Relaxed structures from a DFT study of B on In's site in InAs (F-43m); neutral

They can include metastable forms, forms that only their symmetry keeps from distorting, and reference structures, such as a clean host or a free molecule. Many lattices were held, and may come from another functional.

A supercell with the defect (32 As, 1 B and 31 In atoms), relaxed in r2SCAN:
64
Lattice="0 12.2627 0 -12.2627 0 0 0 0 12.2627" pbc="T T T"
In -2.97 2.968 0.013
In -6.131 6.129 0
In 0 6.128 0
In -9.292 9.29 0.013
In -6.131 12.26 0
B 0 12.261 0
As -10.992 1.269 1.27
As -1.27 10.99 1.271
As -4.601 1.53 1.532
As -7.712 4.549 1.505
As -1.533 4.599 1.533
As -10.73 7.66 1.532
As -4.551 7.71 1.505
As -7.662 10.728 1.532
In -2.97 0.012 2.971
In -0.013 2.969 2.97
In -12.249 9.29 2.97
In -9.292 12.248 2.97
In -6.147 3.063 3.065
In -9.198 6.114 3.065
In -3.065 6.146 3.065
In -6.115 9.196 3.064
As -7.711 1.503 4.551
As -1.531 1.53 4.601
As -10.757 4.548 4.551
As -4.596 4.595 4.597
As -7.665 7.664 4.597
As -1.505 7.709 4.551
As -10.73 10.728 4.6
As -4.55 10.755 4.551
In -9.198 3.062 6.115
In -3.064 3.063 6.147
In -6.131 6.129 6.131
In 0 6.128 6.131
In -9.198 9.196 6.147
In -3.064 9.196 6.116
In -6.131 12.259 6.131
In 0 12.26 6.131
As -10.73 1.53 7.662
As -4.551 1.503 7.711
As -1.505 4.549 7.712
As -7.666 4.595 7.666
As -10.757 7.71 7.712
As -4.597 7.663 7.666
As -1.532 10.728 7.662
As -7.711 10.755 7.712
In -6.115 3.063 9.198
In -9.198 6.145 9.198
In -3.064 6.114 9.198
In -6.146 9.196 9.198
In -9.292 0.012 9.292
In -12.249 2.968 9.292
In -0.013 9.29 9.292
In -2.97 12.248 9.292
As -7.661 1.53 10.73
As -10.73 4.598 10.73
As -1.532 7.66 10.731
As -4.6 10.728 10.73
As -4.55 4.549 10.757
As -7.711 7.71 10.758
As -1.27 1.269 10.992
As -10.992 10.99 10.992
In -9.292 2.968 12.249
In -2.97 9.291 12.25

A supercell with the defect (108 As, 1 B and 107 In atoms), relaxed in r2SCAN:
216
Lattice="0 18.3941 0 -18.3941 0 0 0 0 18.3941" pbc="T T T"
In -12.262 0.003 0
In -6.134 0.001 0.001
In -2.959 2.96 0.016
In -9.197 3.062 0.001
In -12.304 6.091 0.005
In 0 6.134 -0.001
In -15.333 9.198 0
In -9.198 9.199 0
In -3.061 9.197 0.001
In -6.09 12.305 0.004
In -0.001 12.261 0.001
In -9.198 15.334 0.001
In -15.436 15.436 0.016
As -17.131 1.265 1.266
As -1.261 17.134 1.261
As -10.733 1.535 1.535
As -4.597 1.529 1.53
As -13.869 4.526 1.511
As -7.661 4.595 1.531
As -1.529 4.597 1.529
As -10.749 7.646 1.521
As -16.861 7.662 1.534
As -4.595 7.66 1.53
As -13.801 10.735 1.53
As -7.646 10.749 1.521
As -1.536 10.733 1.536
As -16.867 13.799 1.53
As -10.735 13.8 1.53
As -4.526 13.87 1.508
As -13.798 16.866 1.529
As -7.663 16.861 1.535
In -2.958 0.014 2.958
In -0.016 2.96 2.959
In -18.381 15.437 2.958
In -15.436 18.379 2.959
In -9.198 0 3.062
In -12.289 3.057 3.058
In -6.128 3.065 3.065
In -15.338 6.107 3.057
In -9.202 6.129 3.06
In -3.065 6.128 3.065
In -12.267 9.194 3.06
In -6.129 9.203 3.06
In -0.001 9.197 3.061
In -15.331 12.268 3.065
In -9.193 12.267 3.06
In -3.058 12.291 3.058
In -12.267 15.331 3.065
In -6.105 15.339 3.057
As -13.87 1.508 4.526
As -16.887 4.526 4.525
As -1.508 13.87 4.526
As -4.526 16.887 4.525
As -7.661 1.53 4.595
As -1.53 1.529 4.597
As -10.742 4.588 4.589
As -4.6 4.599 4.599
As -13.807 7.654 4.589
As -7.666 7.666 4.593
As -1.53 7.66 4.595
As -16.866 10.735 4.595
As -10.731 10.731 4.593
As -4.588 10.742 4.589
As -13.797 13.797 4.599
As -7.653 13.807 4.588
As -16.867 16.866 4.597
As -10.735 16.865 4.595
In -12.305 0.005 6.09
In -0.001 0.001 6.134
In -15.338 3.057 6.105
In -9.202 3.06 6.128
In -3.066 3.066 6.128
In -18.39 6.09 6.09
In -12.268 6.127 6.127
In -6.133 6.133 6.133
In -15.336 9.194 6.129
In -9.198 9.198 6.13
In -3.06 9.202 6.129
In -12.263 12.264 6.132
In -6.127 12.268 6.128
In -0.004 12.305 6.09
In -15.331 15.331 6.128
In -9.193 15.336 6.129
In -3.057 15.339 6.105
In -6.09 18.391 6.09
As -10.75 1.521 7.646
As -16.875 7.646 7.646
As -1.521 10.749 7.646
As -7.646 16.875 7.646
As -16.861 1.534 7.662
As -4.595 1.53 7.661
As -13.808 4.588 7.654
As -7.666 4.593 7.665
As -1.53 4.595 7.66
As -10.734 7.662 7.663
As -4.593 7.665 7.666
As -13.803 10.73 7.665
As -7.663 10.733 7.663
As -16.866 13.801 7.661
As -10.73 13.802 7.665
As -4.588 13.807 7.654
As -13.801 16.865 7.661
As -1.535 16.861 7.662
In -15.333 0.001 9.197
In -9.198 0.002 9.198
In -3.062 0.001 9.198
In -12.267 3.06 9.193
In -6.129 3.06 9.202
In 0 3.062 9.197
In -15.335 6.129 9.193
In -9.198 6.129 9.198
In -3.06 6.129 9.202
In -12.266 9.198 9.197
In -6.13 9.198 9.198
In 0 9.198 9.198
In -15.335 12.267 9.201
In -9.197 12.265 9.198
In -3.06 12.267 9.193
In -12.266 15.335 9.201
In -6.129 15.336 9.193
In -0.001 15.334 9.198
As -13.801 1.53 10.736
As -7.646 1.521 10.75
As -1.535 1.534 10.733
As -16.866 4.594 10.735
As -10.731 4.592 10.731
As -4.589 4.588 10.742
As -1.521 7.646 10.749
As -13.802 7.665 10.73
As -7.663 7.662 10.733
As -16.874 10.75 10.75
As -10.733 10.733 10.733
As -4.593 10.73 10.731
As -13.807 13.807 10.742
As -7.665 13.802 10.73
As -1.53 13.8 10.735
As -16.861 16.861 10.733
As -10.749 16.874 10.749
As -4.595 16.865 10.735
In -6.09 0.005 12.305
In 0 0.003 12.262
In -15.33 3.065 12.268
In -9.193 3.059 12.267
In -3.058 3.057 12.289
In -12.263 6.133 12.263
In -6.127 6.127 12.268
In -0.005 6.091 12.305
In -15.335 9.202 12.266
In -9.197 9.198 12.265
In -3.06 9.193 12.266
In -18.39 12.305 12.305
In -12.268 12.268 12.268
In -6.132 12.264 12.263
In -15.339 15.338 12.288
In -9.202 15.335 12.266
In -3.065 15.331 12.267
In -12.304 18.39 12.304
As -16.866 1.53 13.801
As -10.736 1.53 13.801
As -13.797 4.599 13.797
As -7.654 4.588 13.808
As -16.866 7.66 13.801
As -10.73 7.665 13.802
As -4.589 7.654 13.807
As -13.807 10.741 13.807
As -7.665 10.73 13.802
As -1.531 10.735 13.801
As -10.742 13.807 13.807
As -4.599 13.797 13.797
As -7.661 16.865 13.801
As -1.529 16.866 13.799
As -4.526 1.508 13.87
As -1.511 4.526 13.869
As -16.887 13.87 13.87
As -13.869 16.885 13.869
In -9.197 0.001 15.333
In -12.267 3.065 15.33
In -6.105 3.057 15.338
In -15.33 6.128 15.331
In -9.193 6.129 15.336
In -3.058 6.106 15.338
In -12.266 9.202 15.335
In -6.129 9.193 15.336
In -0.001 9.198 15.333
In -15.338 12.29 15.338
In -9.201 12.266 15.335
In -3.065 12.268 15.33
In -12.289 15.338 15.339
In -6.128 15.331 15.331
In -15.434 0.013 15.434
In -18.383 2.961 15.435
In -0.015 15.436 15.436
In -2.959 18.379 15.436
As -13.801 1.53 16.866
As -7.662 1.534 16.861
As -4.525 4.525 16.887
As -16.866 4.595 16.866
As -10.735 4.594 16.866
As -7.646 7.646 16.875
As -13.801 7.66 16.866
As -1.535 7.662 16.861
As -16.861 10.734 16.861
As -10.75 10.75 16.874
As -4.595 10.735 16.866
As -7.661 13.8 16.866
As -1.53 13.799 16.867
As -13.87 13.87 16.887
As -10.733 16.861 16.861
As -4.597 16.866 16.867
As -1.266 1.265 17.131
As -17.13 17.13 17.131
B -18.39 0.006 18.39
In -15.435 2.961 18.383
In -6.09 6.09 18.39
In -12.305 12.305 18.39
In -2.958 15.437 18.381

A supercell with the defect (32 As, 1 B and 31 In atoms), relaxed in HSE06 with r2SCAN's correction to the forces for the k-mesh:
64
Lattice="0 12.2189 0 -12.2189 0 0 0 0 12.2189" pbc="T T T"
In -6.112 0.001 0.002
B -0.003 0.002 0.003
In -2.964 2.963 0.018
In -6.112 6.111 0.002
In -0.002 6.109 0.003
In -9.262 9.26 0.017
As -10.952 1.272 1.27
As -1.271 10.954 1.272
As -4.586 1.529 1.528
As -7.685 4.539 1.501
As -1.529 4.587 1.529
As -10.694 7.638 1.528
As -4.537 7.687 1.502
As -7.637 10.696 1.527
In -2.964 0.017 2.965
In -0.018 2.963 2.964
In -12.208 9.259 2.963
In -9.261 12.207 2.964
In -6.129 3.056 3.056
In -9.168 6.096 3.056
In -3.057 6.128 3.057
In -6.096 9.168 3.055
As -7.685 1.503 4.537
As -10.72 4.538 4.536
As -1.502 7.686 4.537
As -4.537 10.721 4.537
As -1.528 1.53 4.587
As -4.582 4.583 4.582
As -7.639 7.642 4.582
As -10.694 10.695 4.585
In -6.113 0 6.112
In -0.002 0.001 6.112
In -9.169 3.055 6.095
In -3.056 3.056 6.129
In -6.112 6.11 6.112
In -0.002 6.111 6.112
In -9.168 9.167 6.128
In -3.056 9.167 6.096
As -10.694 1.53 7.636
As -7.64 4.583 7.639
As -4.581 7.641 7.64
As -1.529 10.696 7.637
As -4.537 1.503 7.685
As -1.501 4.538 7.686
As -10.72 7.687 7.685
As -7.686 10.721 7.686
In -6.096 3.055 9.168
In -9.168 6.127 9.167
In -3.055 6.095 9.169
In -6.128 9.167 9.168
In -9.261 0.017 9.261
In -12.208 2.962 9.261
In -0.018 9.26 9.261
In -2.964 12.207 9.261
As -7.636 1.53 10.694
As -4.536 4.538 10.719
As -10.693 4.586 10.693
As -1.528 7.638 10.695
As -7.685 7.687 10.719
As -4.585 10.695 10.694
As -1.271 1.272 10.952
As -10.953 10.954 10.952
In -9.261 2.963 12.208
In -2.963 9.26 12.209

A supercell with the defect (32 As, 1 B and 31 In atoms), relaxed in PBEsol with r2SCAN's correction to the forces for the k-mesh:
64
Lattice="0 12.2452 0 -12.2452 0 0 0 0 12.2452" pbc="T T T"
In -6.124 0 0
B 0 0.006 0
In -2.965 2.964 0.018
In -6.125 6.123 0.002
In -0.001 6.122 0.001
In -9.288 9.287 0.016
As -10.986 1.266 1.264
As -1.261 10.991 1.261
As -4.598 1.533 1.533
As -7.705 4.546 1.504
As -1.534 4.6 1.533
As -10.717 7.653 1.532
As -4.544 7.707 1.5
As -7.652 10.719 1.531
In -2.964 0.017 2.966
In -0.019 2.965 2.964
In -12.235 9.286 2.962
In -9.287 12.234 2.964
In -6.145 3.062 3.065
In -9.188 6.108 3.065
In -3.066 6.145 3.065
In -6.108 9.187 3.063
As -7.705 1.501 4.544
As -10.747 4.544 4.543
As -1.5 7.707 4.544
As -4.543 10.748 4.543
As -1.532 1.534 4.598
As -4.591 4.591 4.591
As -7.656 7.658 4.592
As -10.715 10.715 4.595
In -6.126 -0.001 6.126
In 0 0.001 6.124
In -9.187 3.063 6.107
In -3.065 3.062 6.145
In -6.124 6.123 6.124
In -0.002 6.123 6.124
In -9.188 9.184 6.144
In -3.063 9.186 6.108
As -10.716 1.534 7.652
As -4.545 1.501 7.705
As -1.504 4.546 7.705
As -7.656 4.594 7.656
As -10.748 7.706 7.706
As -4.591 7.657 7.656
As -7.706 10.745 7.706
As -1.532 10.718 7.651
In -6.107 3.063 9.186
In -9.187 6.143 9.187
In -3.064 6.107 9.188
In -6.143 9.184 9.188
In -9.285 0.015 9.285
In -12.238 2.964 9.284
In -0.017 9.286 9.287
In -2.964 12.234 9.286
As -7.651 1.534 10.716
As -4.543 4.544 10.747
As -10.715 4.595 10.715
As -7.706 7.706 10.748
As -1.532 7.653 10.717
As -4.595 10.715 10.715
As -1.265 1.266 10.986
As -10.986 10.988 10.986
In -9.284 2.964 12.237
In -2.962 9.287 12.236
